Relaxed structures: HfSi3C2Ge2

In HfSi3C2Ge2 at 12 GPa, every Hf atom was replaced by Ta or Pb. Each began in the structure of HfSi3C2Ge2, and the atoms and the lattice relaxed at 12 GPa within its symmetry.

HfSi3C2Ge2 (P3m1), at 12 GPa, relaxed in PBE (GPAW):
{"group": "P3m1", "cell": {"a": 3.103, "c": 13.476}, "sites": [["C", "1b", "1/3", "2/3", 0.4869], ["C", "1c", "2/3", "1/3", 0.6676], ["Ge", "1b", "1/3", "2/3", 0.8819], ["Ge", "1c", "2/3", "1/3", 0.1677], ["Hf", "1b", "1/3", "2/3", 0.3237], ["Si", "1b", "1/3", "2/3", 0.7043], ["Si", "1c", "2/3", "1/3", 0.5218], ["Si", "1c", "2/3", "1/3", 0.9962]]}

TaSi3C2Ge2 (P3m1), at 12 GPa, relaxed in PBE (GPAW):
{"group": "P3m1", "cell": {"a": 2.945, "c": 14.74}, "sites": [["C", "1b", "1/3", "2/3", 0.4802], ["C", "1c", "2/3", "1/3", 0.6508], ["Ge", "1b", "1/3", "2/3", 0.8602], ["Ge", "1c", "2/3", "1/3", 0.1868], ["Si", "1b", "1/3", "2/3", 0.6943], ["Si", "1c", "2/3", "1/3", 0.0172], ["Si", "1c", "2/3", "1/3", 0.5219], ["Ta", "1b", "1/3", "2/3", 0.3387]]}

PbSi3C2Ge2 (P3m1), at 12 GPa, relaxed in PBE (GPAW):
{"group": "P3m1", "cell": {"a": 3.097, "c": 14.439}, "sites": [["C", "1b", "1/3", "2/3", 0.5017], ["C", "1c", "2/3", "1/3", 0.671], ["Ge", "1b", "1/3", "2/3", 0.8721], ["Ge", "1c", "2/3", "1/3", 0.1459], ["Pb", "1b", "1/3", "2/3", 0.3362], ["Si", "1b", "1/3", "2/3", 0.7061], ["Si", "1c", "2/3", "1/3", 0.5357], ["Si", "1c", "2/3", "1/3", 0.9813]]}
